Relaxed structures: HfZr3Se8

In HfZr3Se8, every Zr atom was replaced by Ti, Sn or Ta. Each began in the structure of HfZr3Se8, and the atoms and the lattice relaxed within its symmetry.

HfTi3Se8 (I-42m), held on the lattice of HfZr3Se8, relaxed in PBEsol (VASP):
{"group": "I-42m", "cell": {"a": 6.491, "c": 13.297}, "sites": [["Hf", "2b", 0, 0, 0.5], ["Se", "8i", 0.1967, 0.1967, 0.3337], ["Se", "8i", 0.2299, 0.2299, 0.0937], ["Ti", "2a", 0, 0, 0], ["Ti", "4d", 0, 0.5, 0.25]]}
